Crystal record: TlScTe2 (P4/mmm)

TlScTe2 was built from InGaTe2 (I4/mcm; itself made from InTe by substitution) by replacing In by Ag, then replacing Ag by Tl, then replacing Ga by Sc.

Method
Structure relaxed by PBEsol in the program VASP. Also run on that structure: r2SCAN (VASP). Relaxed separately: the machine-learned potential PET-OMat-S.

Computing times, on virtual CPUs of a shared server
Method | k-points | One run
PBEsol (VASP) | 7×7×13 | 2.5 min on 1 CPU
r2SCAN (VASP) | 7×7×13 | 1.6 min on 2 CPUs
HSE06 (VASP) | 4×4×7 | 5.1 min on 8 CPUs
PET-OMat-S | n/a | under 1 s on 1 CPU
One run is the wall time to compute the 4-atom cell from scratch, at fixed geometry with those k-points, plus any analysis of its bands, orbitals and charges, which differs between methods.

The cell's proportions changed by 37% as it relaxed. A machine-learned potential finds that this structure, once disturbed, distorts and gains at least 350 meV per atom. The density of states is a broadened average over interpolated bands, and can be 20% or more from the value at the Fermi level itself. The orbitals' densities at the program's own Fermi level add up to more than the PBEsol density of states. Two such values in three are over 10% too low, and some by half. The Fermi velocity is from interpolated bands, which at times puts it 10 to 20% too low.

Structure
{"space_group": "P4/mmm (No. 123)", "abc_angstrom": [5.269, 5.269, 3.796], "angles": [90, 90, 90], "sites": [["Sc", "1b", 0, 0, 0.5], ["Tl", "1d", 0.5, 0.5, 0.5], ["Te", "2f", 0, 0.5, 0]]}

Properties
Property | PBEsol | PET-OMat-S | r2SCAN
Formation energy (eV/atom) | −0.445 | −0.432 | n/a
Volume per atom (Å³) | 26.35 | 28.07 | n/a
Density of states at E_F (states/eV per atom) | 0.63 | n/a | 0.55
Highest phonon at Γ (cm⁻¹) | 105 | 99 | n/a
Mean Fermi velocity (10⁵ m/s) | 3.8 | n/a | 3.7

It has no band gap in PBEsol, and the states at the Fermi level are mainly Sc d and Te p.

Experiment
A sample of this composition has been made, with a cell that fits R-3m (Teske et al., 2008).

Stability
At 0 K, PBEsol finds it unstable, with imaginary vibration at the zone centre (down to 123i cm⁻¹).